Relaxed structures: In7P2As5

One point defect at a time was put into In7P2As5: As-on-P antisite (site 2 of 2); As vacancy (site 2 of 5); In vacancy (site 2 of 7). The perfect cell has 42 atoms. Its lattice was held, and the atoms relaxed.

A neutral As-on-P antisite (site 2 of 2) in In7P2As5 (R3m), 42-atom cell, relaxed in r2SCAN:
42
Lattice="0 -7.4106 0 -6.4177 3.7053 0 2.1392 -1.2351 -24.4546" pbc="T T T"
As 2.139 -8.64 -24.447
As -0.005 -4.943 -24.447
As -2.134 -1.238 -24.447
In -0.047 -4.968 -21.807
In -4.278 -4.886 -21.807
In -2.092 -1.262 -21.807
P -2.139 -3.705 -20.977
As -4.278 0 -20.984
P 0 0 -20.977
In -2.139 -3.705 -18.413
In -4.279 0 -18.357
In 0 0 -18.413
As -2.13 -6.17 -17.494
As -4.279 -2.481 -17.494
As -0.009 -2.465 -17.494
In -2.133 -6.172 -14.857
In -4.278 -2.478 -14.857
In -0.006 -2.466 -14.858
As 0.005 -4.938 -13.958
As -2.144 -1.232 -13.958
As -4.279 2.465 -13.958
In 0.001 -4.94 -11.321
In -2.14 -1.235 -11.321
In -4.279 2.469 -11.321
As -2.139 -3.706 -10.424
As -4.278 0 -10.42
As 0 0 -10.424
In 0 -7.41 -7.783
In -2.14 -3.706 -7.783
In -4.278 0 -7.781
P -4.279 -2.471 -6.985
P 0 -2.47 -6.99
P -2.139 1.235 -6.985
In -4.279 -2.471 -4.425
In 0 -2.47 -4.432
In -2.139 1.235 -4.425
As 0 -4.938 -3.527
As -2.137 -1.236 -3.527
As -4.281 2.469 -3.527
In 0 -4.938 -0.891
In -2.137 -1.236 -0.891
In -4.281 2.469 -0.891

A neutral As-on-P antisite (site 2 of 2) in In7P2As5 (R3m), 42-atom cell, relaxed in PBEsol:
42
Lattice="0 -7.3823 0 -6.3932 3.6911 0 2.1311 -1.2304 -24.3535" pbc="T T T"
As -4.262 -4.916 -24.345
As -0.005 -4.924 -24.345
As -2.126 -1.233 -24.344
In -4.262 -4.865 -21.716
In -0.049 -4.95 -21.716
In -2.082 -1.259 -21.716
P -2.131 -3.691 -20.893
As -4.262 0 -20.901
P 0 0 -20.893
In -2.131 -3.691 -18.343
In -4.262 0 -18.285
In 0 0 -18.343
As -2.122 -6.146 -17.423
As -4.262 -2.472 -17.423
As -0.01 -2.455 -17.423
In -2.124 -6.148 -14.797
In -4.262 -2.469 -14.797
In -0.007 -2.457 -14.798
As 0.005 -4.918 -13.898
As -2.136 -1.227 -13.898
As -4.262 2.455 -13.898
In 0.002 -4.921 -11.272
In -2.132 -1.23 -11.272
In -4.262 2.459 -11.272
As -2.131 -3.692 -10.376
As -4.262 0 -10.372
As 0 0 -10.376
In 0 -7.381 -7.745
In -2.132 -3.692 -7.745
In -4.261 -0.001 -7.742
P -4.262 -2.461 -6.957
P 0 -2.461 -6.963
P -2.131 1.231 -6.957
In -4.262 -2.461 -4.411
In 0 -2.461 -4.419
In -2.131 1.231 -4.411
As 0 -4.918 -3.514
As -2.129 -1.232 -3.514
As -4.265 2.459 -3.514
In 0 -4.919 -0.889
In -2.129 -1.231 -0.889
In -4.264 2.46 -0.889

A neutral As vacancy (site 2 of 5) in In7P2As5 (R3m), 42-atom cell, spin-polarized, relaxed in r2SCAN:
41
Lattice="0 -7.4106 0 -6.4177 3.7053 0 2.1392 -1.2351 -24.4546" pbc="T T T"
In -0.042 -4.952 -21.878
In -2.151 -1.193 -21.878
In -4.261 2.46 -21.868
P -2.149 -3.677 -21.052
P -4.308 -0.006 -21.052
P 0.006 -0.003 -21.05
In -2.144 -3.694 -18.467
In -4.29 -0.002 -18.467
In -0.001 0 -18.466
As -2.146 1.239 -17.55
As -4.284 -2.469 -17.531
As -0.004 -2.466 -17.531
In -4.277 -2.476 -14.869
In 0.006 -2.468 -14.869
In -2.143 1.237 -14.883
As -0.001 -4.943 -13.954
As -2.138 -1.233 -13.954
As -4.275 2.468 -13.929
In 0.006 -4.945 -11.293
In -2.132 -1.238 -11.293
In -4.268 2.464 -11.256
As -2.119 -3.701 -10.352
As -4.272 -0.02 -10.352
As -0.001 0.001 -10.357
In -2.116 -3.704 -7.681
In -4.268 -0.021 -7.681
In 0.011 -0.007 -7.689
P -2.154 1.243 -6.875
P -4.265 -2.518 -6.848
P 0.048 -2.458 -6.848
In -2.334 1.348 -4.28
In -4.27 -2.747 -4.243
In 0.245 -2.339 -4.243
As 0.012 -4.943 -3.555
As -2.131 -1.244 -3.555
In -4.309 2.488 -1.217
In -0.018 -4.931 -0.935
In -2.156 -1.224 -0.935
As -2.203 -3.721 -0.095
As -4.297 0.064 -0.095
As -6.397 3.693 -0.081

A neutral As vacancy (site 2 of 5) in In7P2As5 (R3m), 42-atom cell, spin-polarized, relaxed in PBEsol:
41
Lattice="0 -7.3823 0 -6.3932 3.6911 0 2.1311 -1.2304 -24.3535" pbc="T T T"
In -0.044 -4.942 -21.799
In -2.135 -1.182 -21.799
In -4.227 2.441 -21.791
P -2.134 -3.659 -20.977
P -4.291 -0.014 -20.977
P 0.019 -0.011 -20.976
In -2.131 -3.68 -18.403
In -4.272 -0.005 -18.403
In 0.006 -0.004 -18.403
As -4.263 -2.462 -17.462
As 0 -2.459 -17.462
As -2.133 1.232 -17.488
In -4.262 -2.467 -14.808
In 0.005 -2.458 -14.808
In -2.137 1.234 -14.828
As -0.003 -4.924 -13.895
As -2.131 -1.227 -13.895
As -4.26 2.459 -13.864
In -0.001 -4.923 -11.243
In -2.13 -1.229 -11.243
In -4.258 2.459 -11.2
As -2.116 -3.682 -10.297
As -4.263 -0.018 -10.297
As -0.01 0.006 -10.3
In -2.118 -3.683 -7.635
In -4.262 -0.015 -7.635
In 0 0 -7.639
P -4.258 -2.504 -6.803
P 0.039 -2.443 -6.803
P -2.159 1.247 -6.826
In -4.252 -2.73 -4.213
In 0.238 -2.335 -4.213
In -2.326 1.343 -4.244
As 0.008 -4.926 -3.516
As -2.123 -1.235 -3.516
In -4.281 2.472 -1.349
In -0.011 -4.917 -0.899
In -2.14 -1.223 -0.899
As -2.215 -3.727 -0.11
As -4.273 0.09 -0.11
As -6.334 3.657 -0.099

A neutral In vacancy (site 2 of 7) in In7P2As5 (R3m), 42-atom cell, relaxed in r2SCAN:
41
Lattice="0 -7.4106 0 -6.4177 3.7053 0 2.1392 -1.2351 -24.4546" pbc="T T T"
In 0.001 -4.934 -21.844
In -2.145 -1.239 -21.844
In -4.272 2.466 -21.844
P -2.139 -3.706 -21.009
P -4.278 0 -21.009
P 0 0 -21.025
In -2.139 -3.706 -18.438
In -4.278 0 -18.438
In -0.001 0 -18.45
As -4.28 -2.471 -17.515
As 0 -2.468 -17.515
As -2.137 1.234 -17.51
In -4.28 -2.471 -14.857
In -0.001 -2.468 -14.857
In -2.139 1.235 -14.851
As 0.001 -4.938 -13.934
As -2.14 -1.237 -13.934
As -4.281 2.472 -13.933
In -0.002 -4.94 -11.265
In -2.14 -1.234 -11.265
In -4.278 2.47 -11.265
As -2.14 -3.711 -10.355
As -4.274 0.003 -10.355
As -0.006 0.004 -10.355
In -2.14 -3.765 -7.664
In -4.227 0.031 -7.664
In -0.053 0.031 -7.662
P -4.279 -2.47 -6.944
P -0.001 -2.47 -6.944
P -2.141 1.236 -6.759
In -4.278 -2.471 -4.362
In 0.001 -2.471 -4.362
As -0.225 -5.071 -3.64
As -2.138 -0.975 -3.64
As -4.052 2.34 -3.639
In -0.01 -4.948 -1.012
In -2.138 -1.223 -1.012
In -4.266 2.463 -1.009
As -2.138 -3.702 -0.041
As -4.28 -0.003 -0.041
As 0.004 -0.002 -0.041

A neutral In vacancy (site 2 of 7) in In7P2As5 (R3m), 42-atom cell, relaxed in PBEsol:
41
Lattice="0 -7.3823 0 -6.3932 3.6911 0 2.1311 -1.2304 -24.3535" pbc="T T T"
In 0 -4.913 -21.778
In -2.138 -1.235 -21.778
In -4.254 2.456 -21.779
P 0 0 -20.962
P -2.131 -3.692 -20.941
P -4.261 0 -20.941
In -2.131 -3.693 -18.379
In -4.261 0.001 -18.379
In -0.001 0.001 -18.396
As -4.265 -2.462 -17.449
As 0 -2.458 -17.449
As -2.128 1.229 -17.441
In -4.264 -2.462 -14.798
In 0 -2.459 -14.798
In -2.13 1.23 -14.787
As 0.003 -4.918 -13.861
As -2.132 -1.234 -13.861
As -4.265 2.463 -13.861
In 0.001 -4.92 -11.198
In -2.132 -1.232 -11.198
In -4.263 2.461 -11.197
As -2.131 -3.701 -10.275
As -4.254 0.005 -10.275
As -0.009 0.005 -10.276
In -2.133 -3.773 -7.587
In -4.192 0.042 -7.587
In -0.073 0.042 -7.585
P -4.264 -2.46 -6.899
P -0.002 -2.46 -6.899
P -2.133 1.232 -6.59
In -4.263 -2.463 -4.322
In 0.002 -2.459 -4.322
As -0.291 -5.089 -3.672
As -2.132 -0.895 -3.672
As -3.967 2.29 -3.671
In -0.013 -4.93 -1.05
In -2.13 -1.215 -1.05
In -4.247 2.452 -1.047
As -2.13 -3.685 -0.072
As -4.267 -0.004 -0.072
As 0.006 -0.004 -0.072
